Relaxed structures: LiAlAs2O7

In LiAlAs2O7, every Al atom was replaced by Sc, Fe or Ga. Each began in the structure of LiAlAs2O7, and the atoms and the lattice relaxed within its symmetry.

LiFeAs2O7 (C2), spin-polarized, relaxed in PBE (VASP):
{"group": "C2", "cell": {"a": 6.793, "b": 8.43, "c": 4.834, "beta": 104.38}, "sites": [["As", "4c", 0.2172, 0.9626, 0.4074], ["Fe", "2a", 0, 0.6272, 0], ["Li", "2a", 0, 0.249, 0], ["O", "2b", 0, 0.0443, 0.5], ["O", "4c", 0.1043, 0.4424, 0.2743], ["O", "4c", 0.1668, 0.7805, 0.2553], ["O", "4c", 0.2476, 0.1067, 0.1714]]}

LiGaAs2O7 (C2), relaxed in PBE (VASP):
{"group": "C2", "cell": {"a": 6.752, "b": 8.345, "c": 4.78, "beta": 104.25}, "sites": [["As", "4c", 0.2162, 0.9631, 0.4057], ["Ga", "2a", 0, 0.6245, 0], ["Li", "2a", 0, 0.2485, 0], ["O", "2b", 0, 0.0488, 0.5], ["O", "4c", 0.1045, 0.443, 0.2723], ["O", "4c", 0.1685, 0.7779, 0.2624], ["O", "4c", 0.2486, 0.1076, 0.1659]]}

LiFeAs2O7 (C2), held on the lattice of LiAlAs2O7, spin-polarized, relaxed in PBE (VASP):
{"group": "C2", "cell": {"a": 6.68, "b": 8.133, "c": 4.708, "beta": 104.35}, "sites": [["As", "4c", 0.2163, 0.9661, 0.4095], ["Fe", "2a", 0, 0.6255, 0], ["Li", "2a", 0, 0.2475, 0], ["O", "2b", 0, 0.0588, 0.5], ["O", "4c", 0.0989, 0.4371, 0.2733], ["O", "4c", 0.1567, 0.776, 0.2732], ["O", "4c", 0.2422, 0.1074, 0.1551]]}
